Relaxed structures: NbGaC2

Films of NbGaC2 with (11-20) faces were cut to different thicknesses. Each has the bulk's composition, and bare surfaces. Indices refer to the conventional cell of the ordered crystal (P-3m1). The in-plane lattice was held at the bulk's, and all atoms relaxed.

NbGaC2 (P-3m1), relaxed in PBEsol (GPAW):
{"group": "P-3m1", "cell": {"a": 3.531, "c": 9.508}, "sites": [["C", "2d", "1/3", "2/3", 0.1078], ["C", "2d", "1/3", "2/3", 0.6412], ["Ga", "2d", "1/3", "2/3", 0.3879], ["Nb", "2d", "1/3", "2/3", 0.8678]]}

The (11-20) surface of NbGaC2 (P-3m1), 3.5 Å film, relaxed in PBEsol (GPAW):
16
Lattice="9.508 0 0 0 6.1165 0 0 0 14.7567" pbc="T T F"
C 6.078 3.557 6.411
C 3.43 5.618 6.411
C 0.912 3.47 6.451
C 8.596 5.705 6.451
Nb 8.257 3.695 6.65
Nb 1.251 5.48 6.65
Ga 3.769 3.665 6.708
Ga 5.739 5.509 6.708
Ga 3.769 0.607 8.049
Ga 5.739 2.451 8.049
Nb 8.257 0.637 8.107
Nb 1.251 2.422 8.107
C 0.912 0.411 8.306
C 6.078 0.499 8.346
C 3.43 2.56 8.346
C 8.596 2.647 8.306

The (11-20) surface of NbGaC2 (P-3m1), 5.3 Å film, relaxed in PBEsol (GPAW):
24
Lattice="9.508 0 0 0 6.1165 0 0 0 16.5135" pbc="T T F"
C 6.048 3.619 6.433
C 3.46 5.556 6.433
C 0.86 3.503 6.482
Nb 8.202 3.759 6.529
Nb 1.306 5.416 6.529
C 8.648 5.672 6.482
Ga 3.961 3.562 6.712
Ga 5.547 5.613 6.712
C 1.11 0.383 8.257
Ga 3.294 0.478 8.257
Nb 8.373 0.508 8.257
C 6.222 0.575 8.257
C 3.286 2.483 8.257
Nb 1.135 2.551 8.257
Ga 6.214 2.58 8.257
C 8.399 2.675 8.257
Ga 3.961 3.562 9.801
Ga 5.547 5.613 9.801
C 0.86 3.503 10.031
Nb 8.202 3.759 9.985
Nb 1.306 5.416 9.985
C 8.648 5.672 10.031
C 6.048 3.619 10.081
C 3.46 5.556 10.081

The (11-20) surface of NbGaC2 (P-3m1), 7.0 Å film, relaxed in PBEsol (GPAW):
32
Lattice="9.508 0 0 0 6.1165 0 0 0 18.2702" pbc="T T F"
C 0.872 3.529 6.445
C 8.636 5.645 6.445
C 6.057 3.621 6.463
Nb 8.218 3.729 6.524
Nb 1.29 5.446 6.524
C 3.451 5.554 6.463
Ga 3.963 3.573 6.732
Ga 5.545 5.601 6.732
Nb 8.327 0.538 8.163
C 6.182 0.589 8.24
Nb 1.181 2.52 8.163
C 3.326 2.469 8.24
C 1.072 0.415 8.271
Ga 3.396 0.463 8.289
Ga 6.112 2.596 8.289
C 8.436 2.644 8.271
C 1.072 3.473 9.999
Ga 3.396 3.521 9.981
C 6.182 3.647 10.031
C 3.326 5.528 10.031
Ga 6.112 5.654 9.981
C 8.436 5.702 9.999
Nb 8.327 3.596 10.107
Nb 1.181 5.578 10.107
Ga 3.963 0.515 11.538
Ga 5.545 2.543 11.538
Nb 8.218 0.671 11.746
Nb 1.29 2.388 11.746
C 0.872 0.471 11.825
C 6.057 0.563 11.807
C 3.451 2.496 11.807
C 8.636 2.587 11.825

The (11-20) surface of NbGaC2 (P-3m1), 8.8 Å film, relaxed in PBEsol (GPAW):
40
Lattice="9.508 0 0 0 6.1165 0 0 0 20.027" pbc="T T F"
C 0.875 3.529 6.438
C 8.633 5.646 6.438
C 6.04 3.6 6.458
Nb 8.199 3.73 6.485
Nb 1.309 5.445 6.485
C 3.468 5.574 6.458
Ga 3.945 3.585 6.765
Ga 5.563 5.59 6.765
C 1.08 0.426 8.209
Nb 8.337 0.511 8.172
Nb 1.171 2.547 8.172
C 8.428 2.632 8.209
Ga 3.334 0.503 8.265
C 6.219 0.539 8.306
C 3.289 2.519 8.306
Ga 6.174 2.555 8.265
C 1.01 3.537 10.013
Ga 3.855 3.481 10.013
C 6.066 3.636 10.013
Nb 8.271 3.625 10.013
Nb 1.237 5.55 10.013
C 3.443 5.539 10.013
C 8.498 5.638 10.013
Ga 5.653 5.694 10.013
C 6.219 0.539 11.721
C 3.289 2.519 11.721
C 1.08 0.426 11.818
Ga 3.334 0.503 11.762
Ga 6.174 2.555 11.762
C 8.428 2.632 11.818
Nb 8.337 0.511 11.855
Nb 1.171 2.547 11.855
Ga 3.945 3.585 13.262
Ga 5.563 5.59 13.262
Nb 8.199 3.73 13.542
Nb 1.309 5.445 13.542
C 0.875 3.529 13.589
C 6.04 3.6 13.569
C 3.468 5.574 13.569
C 8.633 5.646 13.589
